Relaxed structures: CuF

The crystal structure of CuF was changed from I4/mmm to wurtzite or zinc blende. The composition was held, and the atoms and the lattice relaxed within each structure's symmetry.

CuF (I4/mmm), spin-polarized, unstable to distortion according to a learned potential, relaxed in r2SCAN (VASP):
{"group": "I4/mmm", "cell": {"a": 3.015, "c": 10.23}, "sites": [["Cu", "4e", 0, 0, 0.1203], ["F", "4e", 0, 0, 0.3511]]}

CuF (I4/mmm), spin-polarized, unstable to distortion according to a learned potential, relaxed in PBEsol (GPAW):
{"group": "I4/mmm", "cell": {"a": 3.012, "c": 10.226}, "sites": [["Cu", "4e", 0, 0, 0.12], ["F", "4e", 0, 0, 0.3511]]}

CuF (P63mc), unstable to distortion according to a learned potential, relaxed in r2SCAN (VASP):
{"group": "P6_3mc", "cell": {"a": 2.788, "c": 6.737}, "sites": [["Cu", "2b", "1/3", "2/3", 0.0463], ["F", "2b", "1/3", "2/3", 0.3297]]}

CuF (P63mc), unstable to distortion according to a learned potential, relaxed in PBEsol (GPAW):
{"group": "P6_3mc", "cell": {"a": 2.758, "c": 6.792}, "sites": [["Cu", "2b", "1/3", "2/3", 0.0469], ["F", "2b", "1/3", "2/3", 0.3291]]}

CuF (F-43m), unstable to distortion according to a learned potential, relaxed in r2SCAN (VASP):
{"group": "F-43m", "cell": {"a": 4.786}, "sites": [["Cu", "4a", 0, 0, 0], ["F", "4d", 0.25, 0.25, 0.75]]}

CuF (F-43m), unstable to distortion according to a learned potential, relaxed in PBEsol (GPAW):
{"group": "F-43m", "cell": {"a": 4.78}, "sites": [["Cu", "4a", 0, 0, 0], ["F", "4d", 0.25, 0.25, 0.75]]}
